Relaxed structures: Mo3VS6Se2

In Mo3VS6Se2, one Mo atom in 9 (site 2 of 2) was replaced by Sb, Ta or Bi. All runs used one cell of 36 atoms, in which the atoms and the lattice relaxed.

Sb substituting for Mo (site 2 of 2) in Mo3VS6Se2 (P-6m2), 1 in 9, spin-polarized, relaxed in r2SCAN+rVV10:
{"group": "P-62m", "cell": {"a": 5.637, "c": 24.972}, "sites": [["Mo", "2d", "1/3", "2/3", 0.5], ["Mo", "6i", 0, 0.3333, 0.2532], ["S", "2e", 0, 0, 0.1919], ["S", "2e", 0, 0, 0.3145], ["S", "4h", "1/3", "2/3", 0.1919], ["S", "4h", "1/3", "2/3", 0.3144], ["S", "6i", 0, 0.3607, 0.4367], ["Sb", "1b", 0, 0, 0.5], ["Se", "6i", 0, 0.3333, 0.0642], ["V", "1a", 0, 0, 0], ["V", "2c", "1/3", "2/3", 0]]}

Sb substituting for Mo (site 2 of 2) in Mo3VS6Se2 (P-6m2), 1 in 9, spin-polarized, relaxed in rVV10:
{"group": "P-62m", "cell": {"a": 5.727, "c": 24.896}, "sites": [["Mo", "2d", "1/3", "2/3", 0.5], ["Mo", "6i", 0, 0.3333, 0.2532], ["S", "2e", 0, 0, 0.191], ["S", "2e", 0, 0, 0.3155], ["S", "4h", "1/3", "2/3", 0.191], ["S", "4h", "1/3", "2/3", 0.3152], ["S", "6i", 0, 0.3674, 0.4355], ["Sb", "1b", 0, 0, 0.5], ["Se", "6i", 0, 0.3333, 0.0653], ["V", "1a", 0, 0, 0], ["V", "2c", "1/3", "2/3", 0]]}

Ta substituting for Mo (site 2 of 2) in Mo3VS6Se2 (P-6m2), 1 in 9, spin-polarized, relaxed in r2SCAN+rVV10:
{"group": "P-62m", "cell": {"a": 5.582, "c": 24.929}, "sites": [["Mo", "2d", "1/3", "2/3", 0.5], ["Mo", "6i", 0, 0.3333, 0.2542], ["S", "2e", 0, 0, 0.1924], ["S", "2e", 0, 0, 0.3159], ["S", "4h", "1/3", "2/3", 0.1925], ["S", "4h", "1/3", "2/3", 0.3159], ["S", "6i", 0, 0.3384, 0.438], ["Se", "6i", 0, 0.3333, 0.0646], ["Ta", "1b", 0, 0, 0.5], ["V", "1a", 0, 0, 0], ["V", "2c", "1/3", "2/3", 0]]}

Ta substituting for Mo (site 2 of 2) in Mo3VS6Se2 (P-6m2), 1 in 9, spin-polarized, relaxed in rVV10:
{"group": "P-62m", "cell": {"a": 5.655, "c": 24.941}, "sites": [["Mo", "2d", "1/3", "2/3", 0.5], ["Mo", "6i", 0, 0.3333, 0.2539], ["S", "2e", 0, 0, 0.1914], ["S", "2e", 0, 0, 0.3165], ["S", "4h", "1/3", "2/3", 0.1914], ["S", "4h", "1/3", "2/3", 0.3165], ["S", "6i", 0, 0.3383, 0.4371], ["Se", "6i", 0, 0.3333, 0.0657], ["Ta", "1b", 0, 0, 0.5], ["V", "1a", 0, 0, 0], ["V", "2c", "1/3", "2/3", 0]]}

Bi substituting for Mo (site 2 of 2) in Mo3VS6Se2 (P-6m2), 1 in 9, spin-polarized, relaxed in r2SCAN+rVV10:
{"group": "P-62m", "cell": {"a": 5.673, "c": 24.925}, "sites": [["Bi", "1b", 0, 0, 0.5], ["Mo", "2d", "1/3", "2/3", 0.5], ["Mo", "6i", 0, 0.3333, 0.2529], ["S", "2e", 0, 0, 0.1918], ["S", "2e", 0, 0, 0.3143], ["S", "4h", "1/3", "2/3", 0.1917], ["S", "4h", "1/3", "2/3", 0.3139], ["S", "6i", 0, 0.3822, 0.4355], ["Se", "6i", 0, 0.3333, 0.0641], ["V", "1a", 0, 0, 0], ["V", "2c", "1/3", "2/3", 0]]}

Bi substituting for Mo (site 2 of 2) in Mo3VS6Se2 (P-6m2), 1 in 9, spin-polarized, relaxed in rVV10:
{"group": "P-62m", "cell": {"a": 5.754, "c": 24.882}, "sites": [["Bi", "1b", 0, 0, 0.5], ["Mo", "2d", "1/3", "2/3", 0.5], ["Mo", "6i", 0, 0.3332, 0.2527], ["S", "2e", 0, 0, 0.1908], ["S", "2e", 0, 0, 0.3151], ["S", "4h", "1/3", "2/3", 0.1907], ["S", "4h", "1/3", "2/3", 0.3146], ["S", "6i", 0, 0.3841, 0.4344], ["Se", "6i", 0, 0.3333, 0.0652], ["V", "1a", 0, 0, 0], ["V", "2c", "1/3", "2/3", 0]]}
